Relaxed structures: ZnTiO3

In ZnTiO3, one Zn atom in 8 was replaced by Sb or Au. All runs used one cell of 40 atoms, in which the atoms and the lattice relaxed.

Sb substituting for Zn in ZnTiO3 (R-3), 1 in 8, spin-polarized, relaxed in r2SCAN:
{"group": "R3", "cell": {"a": 10.241, "c": 14.003}, "sites": [["O", "9b", 0.0058, 0.8249, 0.0759], ["O", "9b", 0.0077, 0.8516, 0.7462], ["O", "9b", 0.0094, 0.3524, 0.7482], ["O", "9b", 0.0159, 0.1719, 0.5869], ["O", "9b", 0.0196, 0.6742, 0.5877], ["O", "9b", 0.1365, 0.4609, 0.5867], ["O", "9b", 0.1549, 0.0072, 0.2552], ["O", "9b", 0.175, 0.155, 0.4132], ["Sb", "3a", 0, 0, 0.8564], ["Ti", "3a", 0, 0, 0.3513], ["Ti", "3a", 0, 0, 0.64], ["Ti", "9b", 0.1641, 0.3363, 0.6865], ["Ti", "9b", 0.1683, 0.828, 0.9831], ["Zn", "3a", 0, 0, 0.1397], ["Zn", "9b", 0.0021, 0.5014, 0.8626], ["Zn", "9b", 0.0101, 0.5042, 0.1388]]}

Sb substituting for Zn in ZnTiO3 (R-3), 1 in 8, spin-polarized, relaxed in PBEsol:
{"group": "R3", "cell": {"a": 10.207, "c": 13.984}, "sites": [["O", "9b", 0.0061, 0.8246, 0.0766], ["O", "9b", 0.0069, 0.8502, 0.7449], ["O", "9b", 0.009, 0.3235, 0.0815], ["O", "9b", 0.0166, 0.1728, 0.5864], ["O", "9b", 0.0202, 0.6741, 0.5875], ["O", "9b", 0.1383, 0.4633, 0.5875], ["O", "9b", 0.1553, 0.0074, 0.2551], ["O", "9b", 0.1751, 0.1546, 0.4133], ["Sb", "3a", 0, 0, 0.8576], ["Ti", "3a", 0, 0, 0.3506], ["Ti", "3a", 0, 0, 0.6401], ["Ti", "9b", 0.1644, 0.3356, 0.6864], ["Ti", "9b", 0.1681, 0.8278, 0.9837], ["Zn", "3a", 0, 0, 0.1396], ["Zn", "9b", 0.0021, 0.5018, 0.8626], ["Zn", "9b", 0.01, 0.5042, 0.1386]]}

Au substituting for Zn in ZnTiO3 (R-3), 1 in 8, spin-polarized, relaxed in r2SCAN:
40
Lattice="0.0705 -5.7904 -4.6281 -5.015 2.9306 -4.5959 5.2861 3.0057 -4.8436" pbc="T T T"
Zn 0.374 0.133 -12.13
O 1.046 -1.147 -10.496
O 0.927 1.484 -10.503
O -1.401 0.023 -10.368
Ti 2.766 -1.307 -9.667
Ti 0.222 3.01 -9.664
Ti -2.31 -1.373 -9.532
Ti 0.205 0.094 -9.103
O 4.399 -1.278 -8.397
O -0.761 -1.265 -8.251
O 1.899 -0.069 -8.27
O -0.452 1.654 -8.274
O 1.875 3.106 -8.345
O -0.617 4.322 -8.285
O 2.058 -2.734 -8.206
O -3.054 -2.78 -8.149
O -3.243 -0.097 -8.115
Zn 2.79 1.551 -7.484
Zn 0.201 -2.784 -7.386
Zn -2.296 1.524 -7.396
Zn 2.663 -1.38 -6.642
Zn 0.111 3.016 -6.647
Zn -2.5 -1.407 -6.506
O 3.598 0.269 -5.951
O 3.154 2.91 -5.853
O 0.781 -1.498 -5.825
O -1.583 0.214 -5.77
O 1.035 1.442 -5.838
O -1.754 2.892 -5.789
O 0.991 -4.09 -5.73
O -1.536 -2.973 -5.679
O -4.007 1.333 -5.618
Ti 0.161 0.063 -5.023
Ti 2.686 1.574 -4.486
Ti 0.08 -2.921 -4.361
Ti -2.47 1.446 -4.337
O 1.833 0.064 -3.851
O -0.648 -1.364 -3.578
O -0.705 1.372 -3.573
Au 0.081 -0.006 -2.028

Au substituting for Zn in ZnTiO3 (R-3), 1 in 8, spin-polarized, relaxed in PBEsol:
40
Lattice="0.0729 -5.7775 -4.6111 -4.9954 2.9211 -4.5725 5.2811 3.0019 -4.8323" pbc="T T T"
Zn 0.393 0.132 -12.09
O 1.056 -1.143 -10.463
O 0.937 1.481 -10.465
O -1.389 0.022 -10.328
Ti 2.771 -1.305 -9.63
Ti 0.238 3.006 -9.624
Ti -2.295 -1.37 -9.488
Ti 0.215 0.094 -9.073
O 4.397 -1.274 -8.368
O 1.882 3.099 -8.321
O 2.064 -2.724 -8.183
O -0.747 -1.262 -8.218
O 1.905 -0.07 -8.237
O -0.438 1.652 -8.243
O -0.602 4.309 -8.247
O -3.033 -2.773 -8.111
O -3.223 -0.1 -8.08
Zn 2.794 1.551 -7.463
Zn 0.213 -2.775 -7.363
Zn -2.277 1.516 -7.367
Zn 2.665 -1.373 -6.621
Zn 0.114 3.011 -6.62
Zn -2.488 -1.406 -6.475
O 3.593 0.272 -5.934
O 0.786 -1.501 -5.804
O 1.039 1.443 -5.816
O -1.742 2.879 -5.758
O 3.164 2.905 -5.839
O 0.985 -4.092 -5.712
O -1.528 -2.964 -5.65
O -1.574 0.215 -5.749
O -4.001 1.343 -5.589
Ti 0.171 0.06 -5.001
Ti 2.686 1.571 -4.479
Ti 0.08 -2.918 -4.351
Ti -2.457 1.444 -4.322
O 1.836 0.06 -3.841
O -0.643 -1.357 -3.566
O -0.692 1.365 -3.551
Au 0.083 -0.008 -2.033

Au substituting for Zn in ZnTiO3 (R-3), 1 in 8, spin-polarized, relaxed in HSE06:
40
Lattice="0.0863 -5.7666 -4.6367 -4.9891 2.9277 -4.5985 5.3171 3.0176 -4.9005" pbc="T T T"
Zn 0.456 0.157 -12.21
O 1.1 -1.111 -10.543
O 0.962 1.51 -10.547
O -1.365 0.038 -10.383
Ti 2.818 -1.282 -9.711
Ti 0.278 3.034 -9.703
Ti -2.267 -1.346 -9.545
Ti 0.252 0.115 -9.161
O 4.458 -1.242 -8.476
O 1.942 3.132 -8.427
O 2.119 -2.708 -8.26
O -0.703 -1.234 -8.306
O 1.943 -0.054 -8.327
O -0.384 1.673 -8.321
O -0.573 4.322 -8.334
O -2.991 -2.758 -8.17
O -3.204 -0.091 -8.146
Zn 2.852 1.572 -7.552
Zn 0.252 -2.759 -7.436
Zn -2.241 1.531 -7.446
Zn 2.681 -1.357 -6.666
Zn 0.13 3.023 -6.664
Zn -2.486 -1.393 -6.499
O 3.631 0.294 -5.985
O 3.173 2.918 -5.888
O 0.786 -1.481 -5.849
O -1.556 0.235 -5.784
O 1.054 1.445 -5.85
O -1.743 2.899 -5.799
O 1.011 -4.068 -5.744
O -1.528 -2.967 -5.664
O -4.004 1.345 -5.602
Ti 0.187 0.075 -5.039
Ti 2.709 1.581 -4.538
Ti 0.092 -2.911 -4.393
Ti -2.446 1.45 -4.365
O 1.856 0.085 -3.891
O -0.608 -1.355 -3.601
O -0.683 1.364 -3.593
Au 0.094 -0.002 -2.051
